Relaxed structures: TaWMo2N4

In TaWMo2N4, one Mo atom in 8 was replaced by Ti, Mn or Bi. All runs used one cell of 32 atoms, in which the atoms and the lattice relaxed.

TaWMo2N4 (P-3m1), relaxed in r2SCAN:
{"group": "P-3m1", "cell": {"a": 2.853, "c": 11.563}, "sites": [["Mo", "2c", 0, 0, 0.2482], ["N", "2d", "1/3", "2/3", 0.632], ["N", "2d", "1/3", "2/3", 0.8719], ["Ta", "1b", 0, 0, 0.5], ["W", "1a", 0, 0, 0]]}

TaWMo2N4 (P-3m1), relaxed in PBEsol:
{"group": "P-3m1", "cell": {"a": 2.843, "c": 11.474}, "sites": [["Mo", "2c", 0, 0, 0.2482], ["N", "2d", "1/3", "2/3", 0.1275], ["N", "2d", "1/3", "2/3", 0.3685], ["Ta", "1b", 0, 0, 0.5], ["W", "1a", 0, 0, 0]]}

TaWMo2N4 (P-3m1), relaxed in r2SCAN+rVV10:
{"group": "P-3m1", "cell": {"a": 2.847, "c": 11.546}, "sites": [["Mo", "2c", 0, 0, 0.2482], ["N", "2d", "1/3", "2/3", 0.128], ["N", "2d", "1/3", "2/3", 0.3681], ["Ta", "1b", 0, 0, 0.5], ["W", "1a", 0, 0, 0]]}

TaWMo2N4 (P-3m1), relaxed in HSE06:
{"group": "P-3m1", "cell": {"a": 2.837, "c": 11.493}, "sites": [["Mo", "2c", 0, 0, 0.248], ["N", "2d", "1/3", "2/3", 0.6328], ["N", "2d", "1/3", "2/3", 0.8712], ["Ta", "1b", 0, 0, 0.5], ["W", "1a", 0, 0, 0]]}

Ti substituting for Mo in TaWMo2N4 (P-3m1), 1 in 8, relaxed in r2SCAN:
{"group": "P3m1", "cell": {"a": 5.707, "c": 11.521}, "sites": [["Mo", "1a", 0, 0, 0.7522], ["Mo", "3d", 0.5002, 0.0005, 0.7515], ["Mo", "3d", 0.5005, 0.0009, 0.2483], ["N", "1b", "1/3", "2/3", 0.6313], ["N", "1b", "1/3", "2/3", 0.8708], ["N", "1c", "2/3", "1/3", 0.1269], ["N", "1c", "2/3", "1/3", 0.3669], ["N", "3d", 0.1652, 0.3305, 0.129], ["N", "3d", 0.1657, 0.3314, 0.3674], ["N", "3d", 0.333, 0.1665, 0.6314], ["N", "3d", 0.3344, 0.1672, 0.8729], ["Ta", "1a", 0, 0, 0.4984], ["Ta", "3d", 0.0013, 0.5007, 0.4992], ["Ti", "1a", 0, 0, 0.2492], ["W", "1a", 0, 0, 0.0025], ["W", "3d", 0.0077, 0.5038, 0.0008]]}

Ti substituting for Mo in TaWMo2N4 (P-3m1), 1 in 8, relaxed in PBEsol:
{"group": "P3m1", "cell": {"a": 5.683, "c": 11.438}, "sites": [["Mo", "1a", 0, 0, 0.7521], ["Mo", "3d", 0.5001, 0.0003, 0.7516], ["Mo", "3d", 0.5001, 0.0003, 0.2484], ["N", "1b", "1/3", "2/3", 0.6311], ["N", "1b", "1/3", "2/3", 0.8723], ["N", "1c", "2/3", "1/3", 0.1274], ["N", "1c", "2/3", "1/3", 0.3672], ["N", "3d", 0.1653, 0.3306, 0.1283], ["N", "3d", 0.1657, 0.3314, 0.3675], ["N", "3d", 0.3331, 0.1665, 0.6311], ["N", "3d", 0.3341, 0.1671, 0.8731], ["Ta", "1a", 0, 0, 0.4984], ["Ta", "3d", 0.0013, 0.5006, 0.4993], ["Ti", "1a", 0, 0, 0.249], ["W", "1a", 0, 0, 0.0025], ["W", "3d", 0.0035, 0.5018, 0.0007]]}

Ti substituting for Mo in TaWMo2N4 (P-3m1), 1 in 8, relaxed in r2SCAN+rVV10:
{"group": "P3m1", "cell": {"a": 5.694, "c": 11.501}, "sites": [["Mo", "1a", 0, 0, 0.7523], ["Mo", "3d", 0.5002, 0.0005, 0.7515], ["Mo", "3d", 0.5004, 0.0009, 0.2483], ["N", "1b", "1/3", "2/3", 0.6311], ["N", "1b", "1/3", "2/3", 0.8704], ["N", "1c", "2/3", "1/3", 0.1262], ["N", "1c", "2/3", "1/3", 0.3669], ["N", "3d", 0.1652, 0.3304, 0.1291], ["N", "3d", 0.1657, 0.3314, 0.3674], ["N", "3d", 0.3329, 0.1664, 0.6313], ["N", "3d", 0.3347, 0.1674, 0.8732], ["Ta", "1a", 0, 0, 0.4984], ["Ta", "3d", 0.0012, 0.5006, 0.4993], ["Ti", "1a", 0, 0, 0.2492], ["W", "1a", 0, 0, 0.0026], ["W", "3d", 0.0088, 0.5044, 0.0008]]}

Ti substituting for Mo in TaWMo2N4 (P-3m1), 1 in 8, relaxed in HSE06:
{"group": "P3m1", "cell": {"a": 5.676, "c": 11.445}, "sites": [["Mo", "1a", 0, 0, 0.7526], ["Mo", "3d", 0.5002, 0.0004, 0.7516], ["Mo", "3d", 0.5005, 0.0011, 0.2482], ["N", "1b", "1/3", "2/3", 0.6319], ["N", "1b", "1/3", "2/3", 0.8692], ["N", "1c", "2/3", "1/3", 0.1264], ["N", "1c", "2/3", "1/3", 0.366], ["N", "3d", 0.1653, 0.3307, 0.1299], ["N", "3d", 0.1658, 0.3315, 0.3668], ["N", "3d", 0.3327, 0.1664, 0.6321], ["N", "3d", 0.3351, 0.1676, 0.8726], ["Ta", "1a", 0, 0, 0.4986], ["Ta", "3d", 0.0009, 0.5005, 0.4993], ["Ti", "1a", 0, 0, 0.2492], ["W", "1a", 0, 0, 0.0025], ["W", "3d", 0.0119, 0.506, 0.0008]]}

Mn substituting for Mo in TaWMo2N4 (P-3m1), 1 in 8, spin-polarized, relaxed in r2SCAN:
{"group": "P3m1", "cell": {"a": 5.724, "c": 11.489}, "sites": [["Mn", "1a", 0, 0, 0.2535], ["Mo", "1a", 0, 0, 0.7522], ["Mo", "3d", 0.0009, 0.5005, 0.7518], ["Mo", "3d", 0.0015, 0.5007, 0.2482], ["N", "1b", "1/3", "2/3", 0.631], ["N", "1b", "1/3", "2/3", 0.8797], ["N", "1c", "2/3", "1/3", 0.1326], ["N", "1c", "2/3", "1/3", 0.366], ["N", "3d", 0.168, 0.336, 0.1213], ["N", "3d", 0.1686, 0.3372, 0.3711], ["N", "3d", 0.333, 0.1665, 0.6313], ["N", "3d", 0.3334, 0.1667, 0.8709], ["Ta", "1a", 0, 0, 0.4981], ["Ta", "3d", 0.0009, 0.5005, 0.4993], ["W", "1a", 0, 0, 0.0041], ["W", "3d", 0.5078, 0.0156, 0.0005]]}

Mn substituting for Mo in TaWMo2N4 (P-3m1), 1 in 8, spin-polarized, relaxed in PBEsol:
{"group": "P3m1", "cell": {"a": 5.682, "c": 11.423}, "sites": [["Mn", "1a", 0, 0, 0.2584], ["Mo", "1a", 0, 0, 0.7525], ["Mo", "3d", 0.0011, 0.5006, 0.2476], ["Mo", "3d", 0.5, 0.0001, 0.7515], ["N", "1b", "1/3", "2/3", 0.6306], ["N", "1b", "1/3", "2/3", 0.8752], ["N", "1c", "2/3", "1/3", 0.1299], ["N", "1c", "2/3", "1/3", 0.3657], ["N", "3d", 0.1668, 0.3336, 0.1242], ["N", "3d", 0.1676, 0.3352, 0.3692], ["N", "3d", 0.3327, 0.1663, 0.6309], ["N", "3d", 0.3333, 0.1667, 0.8715], ["Ta", "1a", 0, 0, 0.4985], ["Ta", "3d", 0.0007, 0.5004, 0.4989], ["W", "1a", 0, 0, 0.0062], ["W", "3d", 0.5032, 0.0063, 0.0004]]}

Mn substituting for Mo in TaWMo2N4 (P-3m1), 1 in 8, spin-polarized, relaxed in r2SCAN+rVV10:
{"group": "P3m1", "cell": {"a": 5.709, "c": 11.474}, "sites": [["Mn", "1a", 0, 0, 0.2537], ["Mo", "1a", 0, 0, 0.7521], ["Mo", "3d", 0.0009, 0.5004, 0.7518], ["Mo", "3d", 0.0015, 0.5007, 0.2482], ["N", "1b", "1/3", "2/3", 0.631], ["N", "1b", "1/3", "2/3", 0.8792], ["N", "1c", "2/3", "1/3", 0.1324], ["N", "1c", "2/3", "1/3", 0.3661], ["N", "3d", 0.1678, 0.3357, 0.1217], ["N", "3d", 0.1685, 0.337, 0.3709], ["N", "3d", 0.333, 0.1665, 0.6312], ["N", "3d", 0.3333, 0.1667, 0.8709], ["Ta", "1a", 0, 0, 0.4981], ["Ta", "3d", 0.0008, 0.5004, 0.4993], ["W", "1a", 0, 0, 0.0042], ["W", "3d", 0.5072, 0.0144, 0.0005]]}

Mn substituting for Mo in TaWMo2N4 (P-3m1), 1 in 8, spin-polarized, relaxed in HSE06:
{"group": "P3m1", "cell": {"a": 5.7, "c": 11.424}, "sites": [["Mn", "1a", 0, 0, 0.2508], ["Mo", "1a", 0, 0, 0.7523], ["Mo", "3d", 0.001, 0.5005, 0.7521], ["Mo", "3d", 0.001, 0.5005, 0.2484], ["N", "1b", "1/3", "2/3", 0.6316], ["N", "1b", "1/3", "2/3", 0.8788], ["N", "1c", "2/3", "1/3", 0.1337], ["N", "1c", "2/3", "1/3", 0.3648], ["N", "3d", 0.1687, 0.3373, 0.1207], ["N", "3d", 0.1696, 0.3391, 0.3719], ["N", "3d", 0.333, 0.1665, 0.6323], ["N", "3d", 0.3337, 0.1668, 0.8702], ["Ta", "1a", 0, 0, 0.4978], ["Ta", "3d", 0.0008, 0.5004, 0.4996], ["W", "1a", 0, 0, 0.0032], ["W", "3d", 0.5083, 0.0166, 0.0004]]}

Bi substituting for Mo in TaWMo2N4 (P-3m1), 1 in 8, relaxed in r2SCAN:
{"group": "P3m1", "cell": {"a": 5.803, "c": 11.64}, "sites": [["Bi", "1a", 0, 0, 0.2498], ["Mo", "1a", 0, 0, 0.7526], ["Mo", "3d", 0.0016, 0.5008, 0.2492], ["Mo", "3d", 0.0042, 0.5021, 0.7521], ["N", "1b", "1/3", "2/3", 0.629], ["N", "1b", "1/3", "2/3", 0.8803], ["N", "1c", "2/3", "1/3", 0.1342], ["N", "1c", "2/3", "1/3", 0.366], ["N", "3d", 0.1749, 0.3498, 0.1048], ["N", "3d", 0.1756, 0.3512, 0.387], ["N", "3d", 0.3329, 0.1665, 0.634], ["N", "3d", 0.3348, 0.1674, 0.8682], ["Ta", "1a", 0, 0, 0.5055], ["Ta", "3d", 0.5037, 0.0073, 0.504], ["W", "1a", 0, 0, 0.9948], ["W", "3d", 0.5111, 0.0221, 0.9965]]}

Bi substituting for Mo in TaWMo2N4 (P-3m1), 1 in 8, relaxed in PBEsol:
{"group": "P3m1", "cell": {"a": 5.77, "c": 11.576}, "sites": [["Bi", "1a", 0, 0, 0.2499], ["Mo", "1a", 0, 0, 0.7522], ["Mo", "3d", 0.0016, 0.5008, 0.2491], ["Mo", "3d", 0.0031, 0.5015, 0.7522], ["N", "1b", "1/3", "2/3", 0.6307], ["N", "1b", "1/3", "2/3", 0.8783], ["N", "1c", "2/3", "1/3", 0.1327], ["N", "1c", "2/3", "1/3", 0.3666], ["N", "3d", 0.1751, 0.3503, 0.1067], ["N", "3d", 0.1761, 0.3522, 0.3855], ["N", "3d", 0.3336, 0.1668, 0.6339], ["N", "3d", 0.3339, 0.167, 0.8684], ["Ta", "1a", 0, 0, 0.5051], ["Ta", "3d", 0.5016, 0.0031, 0.5042], ["W", "1a", 0, 0, 0.9953], ["W", "3d", 0.5087, 0.0175, 0.9964]]}

Bi substituting for Mo in TaWMo2N4 (P-3m1), 1 in 8, relaxed in r2SCAN+rVV10:
{"group": "P3m1", "cell": {"a": 5.788, "c": 11.623}, "sites": [["Bi", "1a", 0, 0, 0.2498], ["Mo", "1a", 0, 0, 0.7525], ["Mo", "3d", 0.0019, 0.5009, 0.2492], ["Mo", "3d", 0.0042, 0.5021, 0.7521], ["N", "1b", "1/3", "2/3", 0.6291], ["N", "1b", "1/3", "2/3", 0.8804], ["N", "1c", "2/3", "1/3", 0.1341], ["N", "1c", "2/3", "1/3", 0.3662], ["N", "3d", 0.175, 0.3499, 0.1055], ["N", "3d", 0.1756, 0.3513, 0.3866], ["N", "3d", 0.333, 0.1665, 0.6339], ["N", "3d", 0.3346, 0.1673, 0.8682], ["Ta", "1a", 0, 0, 0.5053], ["Ta", "3d", 0.5035, 0.0071, 0.5039], ["W", "1a", 0, 0, 0.9949], ["W", "3d", 0.5108, 0.0215, 0.9965]]}

Bi substituting for Mo in TaWMo2N4 (P-3m1), 1 in 8, relaxed in HSE06:
{"group": "P3m1", "cell": {"a": 5.77, "c": 11.563}, "sites": [["Bi", "1a", 0, 0, 0.2499], ["Mo", "1a", 0, 0, 0.7528], ["Mo", "3d", 0.0018, 0.5009, 0.2488], ["Mo", "3d", 0.004, 0.502, 0.7523], ["N", "1b", "1/3", "2/3", 0.6304], ["N", "1b", "1/3", "2/3", 0.8789], ["N", "1c", "2/3", "1/3", 0.1346], ["N", "1c", "2/3", "1/3", 0.3649], ["N", "3d", 0.1754, 0.3508, 0.1072], ["N", "3d", 0.1762, 0.3524, 0.3847], ["N", "3d", 0.3328, 0.1664, 0.6347], ["N", "3d", 0.335, 0.1675, 0.8679], ["Ta", "1a", 0, 0, 0.5053], ["Ta", "3d", 0.5031, 0.0062, 0.5037], ["W", "1a", 0, 0, 0.9952], ["W", "3d", 0.5106, 0.0213, 0.9968]]}
